Relaxed structures: WMoTe4

The amount of As in a sheet of WMoTe4 was varied, by putting it in place of one Te atom (site 4 of 4) in cells of 36, 24 and 12 atoms. In each cell the atoms and the in-plane lattice relaxed.

As substituting for Te (site 4 of 4) in a sheet of WMoTe4, 4.17% As, relaxed in PBEsol (VASP):
36
Lattice="-6.2815 10.2774 0 -6.2815 -10.2774 0 0 0 17.1606" pbc="T T F"
Te -6.714 -6.864 6.526
Te -6.73 -3.417 6.481
Te -6.72 0 6.484
Te -0.433 0.012 6.526
Te -6.72 3.426 6.484
Te -6.73 6.843 6.481
Te -3.556 -5.177 7.109
Te -9.838 -1.674 7.109
Te -3.539 -1.728 7.068
Te -3.53 1.713 7.097
Te -3.539 5.154 7.068
As -9.77 1.713 7.719
Mo -7.375 -5.118 8.458
Mo -7.37 -1.705 8.459
Mo -1.093 -1.734 8.458
Mo -7.334 1.713 8.46
Mo -1.09 1.713 8.506
Mo -7.37 5.131 8.459
W -5.114 -3.422 8.644
W -5.096 -0.035 8.638
W -5.096 3.46 8.638
W -5.114 6.848 8.644
W -5.121 -6.883 8.7
W -11.402 0.032 8.7
Te -8.951 -3.429 10.02
Te -2.669 -3.423 10.02
Te -8.904 -0.014 10.02
Te -2.667 -0.014 10.036
Te -8.904 3.44 10.02
Te -2.667 3.44 10.036
Te -5.757 -5.131 10.629
Te -5.746 -1.717 10.627
Te -5.703 1.713 10.6
Te -5.746 5.142 10.627
Te -5.757 8.557 10.629
Te -5.786 -8.564 10.703

As substituting for Te (site 4 of 4) in a sheet of WMoTe4, 6.25% As, relaxed in PBEsol (VASP):
24
Lattice="-6.2947 6.8408 0 -6.2947 -6.8408 0 0 0 17.1606" pbc="T T F"
Te -6.738 -3.425 6.51
Te -6.728 0.005 6.468
Te -0.443 0.004 6.51
Te -6.728 3.416 6.468
Te -3.559 -1.755 7.093
Te -9.853 -1.665 7.093
Te -3.532 1.71 7.069
As -9.797 1.71 7.678
Mo -7.359 1.71 8.449
Mo -7.386 -5.131 8.49
Mo -7.391 -1.68 8.452
Mo -7.391 5.1 8.452
W -5.11 -0.013 8.625
W -5.11 3.433 8.625
W -5.138 -3.463 8.682
W -11.432 0.043 8.682
Te -8.975 -3.422 10.022
Te -8.934 -0.006 10.005
Te -2.68 0.002 10.022
Te -8.934 3.426 10.005
Te -5.762 -1.707 10.615
Te -5.728 1.71 10.598
Te -5.762 5.127 10.615
Te -5.803 -5.131 10.692

As substituting for Te (site 4 of 4) in a sheet of WMoTe4, 12.5% As, relaxed in PBEsol (VASP):
12
Lattice="0 -6.874 0 6.2965 3.437 0 0 0 17.1606" pbc="T T F"
Te 5.87 -3.417 6.462
Te 5.87 -0.02 6.462
Te 2.71 -1.718 7.107
As 2.803 -5.155 7.62
Mo 5.217 1.718 8.408
Mo 5.203 -1.718 8.452
W 1.166 -3.521 8.635
W 1.166 0.084 8.635
Te 3.641 -3.435 9.983
Te 3.641 -0.002 9.983
Te 0.552 -1.718 10.548
Te 0.486 -5.155 10.667
